Relaxed structures: GeSi2N4

One point defect at a time was put into GeSi2N4: N vacancy (site 4 of 8); N vacancy (site 5 of 8); Si vacancy (site 1 of 4). The perfect cell has 28 atoms. Its lattice was held, and the atoms relaxed.

A neutral N vacancy (site 4 of 8) in GeSi2N4 (Pm), 28-atom cell, relaxed in PBE (VASP):
27
Lattice="0 -5.9691 0 7.7851 0 -0.0138 3.8806 2.9845 6.783" pbc="T T T"
N 5.378 -2.977 0.124
N 5.378 -0.007 0.124
Ge 5.323 -4.477 1.177
Ge 5.341 -1.492 1.194
Ge 2.245 -1.492 1.338
Ge 2.211 -4.477 1.567
N 1.309 -2.963 2.027
N 1.309 -0.022 2.027
N 3.893 -4.477 2.33
N 3.883 -1.492 2.305
N 6.757 -4.477 2.353
N 6.764 -1.492 2.367
Si 7.561 -2.985 2.798
Si 7.561 0 2.798
Si 4.076 -1.492 4.039
Si 4.103 1.492 4.05
N 7.79 -2.991 4.537
N 7.79 0.006 4.537
N 4.908 -2.987 4.571
N 4.908 0.003 4.571
N 10.254 -1.492 4.734
N 10.259 1.492 4.717
Si 9.421 -2.986 5.176
Si 9.421 0.001 5.176
Si 6.368 -2.966 5.565
Si 6.368 -0.019 5.565
N 6.375 -1.492 6.511

A neutral N vacancy (site 5 of 8) in GeSi2N4 (Pm), 28-atom cell, spin-polarized, relaxed in PBE (VASP):
27
Lattice="0 -5.9691 0 7.7851 0 -0.0138 3.8806 2.9845 6.783" pbc="T T T"
N 5.424 -2.981 0.094
N 5.424 -0.003 0.094
Ge 5.334 -1.492 1.149
Ge 5.317 -4.477 1.173
Ge 2.204 -4.477 1.541
Ge 2.23 -1.492 1.568
N 1.288 -2.984 2.03
N 1.288 -0.001 2.03
N 6.75 -4.477 2.345
N 3.91 -1.492 2.317
N 3.853 -4.477 2.355
N 6.745 -1.492 2.352
Si 7.534 -2.985 2.801
Si 7.534 0 2.801
Si 4.109 -1.492 4.053
Si 4.014 1.492 4.102
N 7.796 -2.984 4.518
N 7.796 0 4.518
N 4.903 -2.995 4.59
N 4.903 0.01 4.59
N 10.265 -1.492 4.672
Si 9.454 -2.982 5.128
Si 9.454 -0.003 5.128
Si 6.382 -2.99 5.562
Si 6.382 0.006 5.562
N 6.389 -1.492 6.491
N 6.382 1.492 6.502

A neutral Si vacancy (site 1 of 4) in GeSi2N4 (Pm), 28-atom cell, spin-polarized, relaxed in PBE (VASP):
27
Lattice="0 -5.9691 0 7.7851 0 -0.0138 3.8806 2.9845 6.783" pbc="T T T"
N 5.425 -2.985 0.142
N 5.383 0 0.145
Ge 5.294 -4.473 1.179
Ge 5.294 -1.496 1.179
Ge 2.184 -4.483 1.51
Ge 2.184 -1.486 1.51
N 1.273 -2.985 1.998
N 1.247 0 2.063
N 3.853 -4.44 2.326
N 3.853 -1.529 2.326
N 6.726 -4.47 2.354
N 6.726 -1.499 2.354
Si 7.537 -2.985 2.784
Si 7.471 0 2.825
Si 4.111 -1.493 4.063
Si 4.111 1.493 4.063
N 4.883 0 4.385
N 7.975 0 4.446
N 4.935 -2.985 4.502
N 7.815 -2.985 4.506
N 10.298 -1.516 4.783
N 10.298 1.516 4.783
Si 9.429 -2.985 5.202
Si 9.504 0 5.212
Si 6.365 -2.985 5.51
N 6.387 -1.623 6.528
N 6.387 1.623 6.528
